Relaxed structures: NbSi2

One point defect at a time was put into NbSi2: Si vacancy; Nb vacancy; O interstitial. The perfect cell has 27 atoms. Its lattice was held, and the atoms relaxed.

NbSi2 (P3212), relaxed in PBEsol (VASP):
{"group": "P3_212", "cell": {"a": 4.77, "c": 6.569}, "sites": [["Nb", "3b", 0.5001, 0.0001, "5/6"], ["Si", "3b", 0.1597, 0.3193, "5/6"], ["Si", "3b", 0.3191, 0.1596, 0.5]]}

A neutral Si vacancy in NbSi2 (P3212), 27-atom cell, relaxed in PBEsol (VASP):
{"group": "C2", "cell": {"a": 13.977, "b": 8.261, "c": 8.118, "beta": 124.06}, "sites": [["Nb", "2b", 0, 0.9888, 0.5], ["Nb", "4c", 0.0298, 0.7528, 0.227], ["Nb", "4c", 0.1373, 0.2508, 0.1083], ["Nb", "4c", 0.1699, 0.4988, 0.8394], ["Nb", "4c", 0.1986, 0.2517, 0.5589], ["Si", "2b", 0, 0.6501, 0.5], ["Si", "4c", 0.0273, 0.0862, 0.2256], ["Si", "4c", 0.0306, 0.4175, 0.236], ["Si", "4c", 0.133, 0.9225, 0.1014], ["Si", "4c", 0.1393, 0.5787, 0.116], ["Si", "4c", 0.1616, 0.1643, 0.8235], ["Si", "4c", 0.1673, 0.8384, 0.8347], ["Si", "4c", 0.1898, 0.5778, 0.5507], ["Si", "4c", 0.1991, 0.9208, 0.5655]]}

A neutral Nb vacancy in NbSi2 (P3212), 27-atom cell, relaxed in PBEsol (VASP):
{"group": "C2", "cell": {"a": 13.977, "b": 8.261, "c": 8.118, "beta": 124.06}, "sites": [["Nb", "4c", 0.0281, 0.86, 0.7203], ["Nb", "4c", 0.1393, 0.3605, 0.6088], ["Nb", "4c", 0.1677, 0.6116, 0.3365], ["Nb", "4c", 0.1955, 0.3629, 0.0528], ["Si", "2a", 0, 0.4506, 0], ["Si", "2a", 0, 0.7697, 0], ["Si", "4c", 0.0277, 0.1896, 0.7349], ["Si", "4c", 0.0316, 0.5286, 0.7302], ["Si", "4c", 0.1351, 0.032, 0.604], ["Si", "4c", 0.143, 0.6925, 0.6191], ["Si", "4c", 0.1648, 0.9517, 0.3324], ["Si", "4c", 0.1658, 0.2709, 0.3273], ["Si", "4c", 0.185, 0.0336, 0.0489], ["Si", "4c", 0.1906, 0.6905, 0.0486]]}

A neutral O interstitial in NbSi2 (P3212), 27-atom cell, relaxed in PBEsol (VASP):
28
Lattice="2.3848 -4.1307 -6.5688 -4.7697 0 -6.5688 2.3848 4.1307 -6.5688" pbc="T T T"
Si -0.01 -1.336 -16.414
Si 0 1.279 -16.437
Nb -1.21 -2.106 -14.261
Si -1.124 0.713 -14.309
Si 1.093 -0.663 -14.199
Si -1.467 -0.546 -12.306
Si -1.277 -3.519 -12.057
Nb 1.139 -2.075 -12.02
Si 3.597 -0.673 -12.018
Si 1.157 0.695 -12.025
Nb -1.235 2.043 -12.042
O -0.646 -1.111 -10.939
Nb -2.38 -0.04 -9.857
Nb 2.365 -0.021 -9.838
Si -0.001 1.366 -9.831
Nb -0.016 4.079 -9.826
Si 0.253 -1.529 -9.57
Si -3.641 -0.675 -7.67
Si -1.159 0.647 -7.655
Si 1.226 -3.5 -7.623
Nb -1.219 -2.073 -7.63
Si 1.144 -0.601 -7.576
Nb 1.167 2.062 -7.626
Nb 1.138 -2.083 -5.456
Si -1.183 -0.661 -5.458
Si 1.068 0.685 -5.421
Si -0.019 -1.353 -3.268
Si 0.004 1.257 -3.274
